Relaxed structures: Pt2Ni3

Films of Pt2Ni3 with (100) faces were cut to different thicknesses. Each has the bulk's composition, and bare surfaces. Indices refer to the conventional cell of the ordered crystal (C2/m). On the cubic axes of the simpler crystal in which Ni and Pt aren't told apart, (100) is of the type {211}. The in-plane lattice was held at the bulk's, and all atoms relaxed.

Pt2Ni3 (C2/m), spin-polarized, relaxed in PBE (VASP):
{"group": "C2/m", "cell": {"a": 8.642, "b": 2.691, "c": 6.455, "beta": 120.09}, "sites": [["Ni", "2c", 0, 0, 0.5], ["Ni", "4i", 0.1026, 0.5, 0.8994], ["Pt", "4i", 0.1969, 0, 0.2889]]}

The (100) surface of Pt2Ni3 (C2/m), 3.7 Å film, spin-polarized, relaxed in PBE (VASP):
5
Lattice="6.4547 0 0 0 2.6915 0 0 0 15.9442" pbc="T T F"
Pt 3.173 1.346 6.592
Ni 1.014 0 7.227
Ni 5.394 1.346 7.972
Ni 3.319 0 8.717
Pt 1.16 1.346 9.352

The (100) surface of Pt2Ni3 (C2/m), 7.5 Å film, spin-polarized, relaxed in PBE (VASP):
10
Lattice="6.4547 0 0 0 2.6915 0 0 0 19.6827" pbc="T T F"
Pt 3.171 1.346 6.604
Ni 1.06 0 7.263
Ni 5.41 1.346 7.92
Ni 3.277 0 8.766
Pt 1.145 1.346 9.465
Pt 5.355 0 10.217
Ni 3.222 1.346 10.916
Ni 1.09 0 11.763
Ni 5.44 1.346 12.42
Pt 3.328 0 13.079

The (100) surface of Pt2Ni3 (C2/m), 11.2 Å film, spin-polarized, relaxed in PBE (VASP):
15
Lattice="6.4547 0 0 0 2.6915 0 0 0 23.4211" pbc="T T F"
Pt 3.178 1.346 6.599
Ni 1.062 0 7.247
Ni 5.416 1.346 7.918
Ni 3.283 0 8.761
Pt 1.144 1.346 9.455
Pt 5.347 0 10.235
Ni 3.243 1.346 10.943
Ni 1.106 0 11.711
Ni 5.423 1.346 12.479
Pt 3.319 0 13.186
Pt 1.067 1.346 13.967
Ni 5.383 0 14.66
Ni 3.25 1.346 15.503
Ni 1.149 0 16.174
Pt 5.488 1.346 16.822
